Relaxed structures: La4SbN2

One point defect at a time was put into La4SbN2: Sb vacancy; La vacancy (16-fold site). The perfect cell has 28 atoms. Its lattice was held, and the atoms relaxed.

La4SbN2 (P21/m), relaxed in r2SCAN:
{"group": "P2_1/m", "cell": {"a": 4.079, "b": 13.109, "c": 6.718, "beta": 107.67}, "sites": [["La", "2a", 0, 0, 0], ["La", "2e", 0.4135, 0.75, 0.8272], ["La", "4f", 0.265, 0.102, 0.5304], ["N", "4f", 0.3599, 0.5581, 0.7198], ["Sb", "2e", 0.1038, 0.75, 0.2074]]}

La4SbN2 (P21/m), relaxed in PBEsol:
{"group": "P2_1/m", "cell": {"a": 4.0, "b": 12.966, "c": 6.624, "beta": 107.57}, "sites": [["La", "2a", 0, 0, 0], ["La", "2e", 0.4122, 0.75, 0.8248], ["La", "4f", 0.2643, 0.1028, 0.5288], ["N", "4f", 0.3599, 0.5587, 0.7199], ["Sb", "2e", 0.1023, 0.75, 0.2045]]}

A neutral Sb vacancy in La4SbN2 (P21/m), 28-atom cell, relaxed in r2SCAN:
27
Lattice="-2.0396 6.4011 0 8.1584 0 0 -4.0792 0 -13.1091" pbc="T T T"
La -0.021 0.011 -13.087
N -4.078 4.61 -12.268
N -0.034 4.563 -12.277
La -2.088 2.998 -11.713
La 2.114 2.966 -11.716
Sb 0.021 1.331 -9.832
La 0.049 5.304 -9.832
La -4.19 5.432 -9.832
La -2.088 2.998 -7.951
La 2.114 2.966 -7.948
N -0.034 4.563 -7.387
N 4.08 4.61 -7.395
La -0.021 0.011 -6.576
La 2.047 6.391 -6.544
N -2.04 1.791 -5.845
N 2.051 1.812 -5.83
La 0.017 3.401 -5.278
La 4.083 3.394 -5.233
La 2.042 1.114 -3.274
La 6.121 1.114 -3.28
Sb -2.033 5.068 -3.275
Sb 2.046 5.068 -3.279
La 0.004 3.394 -1.321
La 4.096 3.401 -1.276
N 2.039 1.791 -0.709
N 6.131 1.812 -0.725
La -2.032 6.391 -0.01

A neutral Sb vacancy in La4SbN2 (P21/m), 28-atom cell, relaxed in PBEsol:
27
Lattice="-2 6.3152 0 7.9998 0 0 -3.9999 0 -12.9664" pbc="T T T"
La -0.024 0.007 -12.94
N -0.01 4.485 -12.128
N -4.012 4.554 -12.125
La 2.069 2.927 -11.577
La -2.047 2.97 -11.564
Sb 0.018 1.293 -9.725
La 0.071 5.243 -9.725
La -4.138 5.37 -9.725
La 2.069 2.927 -7.873
La -2.047 2.97 -7.886
N -0.01 4.485 -7.322
N 3.987 4.554 -7.324
La -0.024 0.007 -6.509
La 2.009 6.307 -6.467
N -2.006 1.766 -5.771
N 2.018 1.782 -5.754
La 0.01 3.339 -5.212
La 4.01 3.345 -5.171
La 2.002 1.113 -3.24
La 6.002 1.113 -3.243
Sb -1.994 5.013 -3.235
Sb 2.006 5.013 -3.248
La 0.01 3.345 -1.312
La 4.01 3.339 -1.271
N 1.994 1.766 -0.712
N 6.017 1.782 -0.729
La -1.991 6.307 -0.016

A neutral La vacancy (16-fold site) in La4SbN2 (P21/m), 28-atom cell, relaxed in r2SCAN:
27
Lattice="-2.0396 6.4011 0 8.1584 0 0 -4.0792 0 -13.1091" pbc="T T T"
La -5.921 6.382 -13.09
N -4.111 4.703 -12.71
N 0.06 4.447 -12.193
La 2.106 2.995 -11.716
La -2.11 3.12 -11.71
Sb 4.208 1.118 -9.832
Sb -0.097 1.206 -9.832
La -0.004 5.358 -9.832
La -2.11 3.12 -7.954
La 2.106 2.995 -7.947
N 0.06 4.447 -7.471
N 4.048 4.703 -6.954
La 2.237 6.382 -6.574
La -0.184 0.05 -6.517
N -1.996 1.752 -5.919
N 1.964 1.902 -5.852
La -0.023 3.431 -5.259
La 4.096 3.321 -5.143
La 2.032 1.123 -3.355
Sb -2.046 5.101 -3.257
Sb 2.033 5.101 -3.297
La 6.111 1.123 -3.199
La 0.017 3.321 -1.411
La 4.056 3.431 -1.295
N 6.043 1.902 -0.703
N 2.083 1.752 -0.636
La 3.895 0.05 -0.037

A neutral La vacancy (16-fold site) in La4SbN2 (P21/m), 28-atom cell, relaxed in PBEsol:
27
Lattice="-2 6.3152 0 7.9998 0 0 -3.9999 0 -12.9664" pbc="T T T"
La -5.858 6.289 -12.958
N -4.023 4.595 -12.552
N 0.057 4.42 -12.083
La 2.074 2.971 -11.566
La -2.073 3.094 -11.58
Sb 4.163 1.064 -9.725
Sb -0.117 1.188 -9.725
La -0.014 5.283 -9.725
La 2.074 2.971 -7.884
La -2.073 3.094 -7.869
N 0.057 4.42 -7.366
N 3.977 4.595 -6.897
La 2.142 6.289 -6.492
La -0.141 0.051 -6.444
N -1.969 1.748 -5.826
N 1.942 1.847 -5.797
La -0.016 3.373 -5.191
La 4.007 3.267 -5.068
La 1.991 1.126 -3.29
Sb 1.992 5.056 -3.258
La 5.991 1.126 -3.193
Sb -2.008 5.056 -3.225
La 0.007 3.267 -1.415
La 3.984 3.373 -1.292
N 2.03 1.748 -0.657
N 5.942 1.847 -0.686
La 3.859 0.051 -0.039
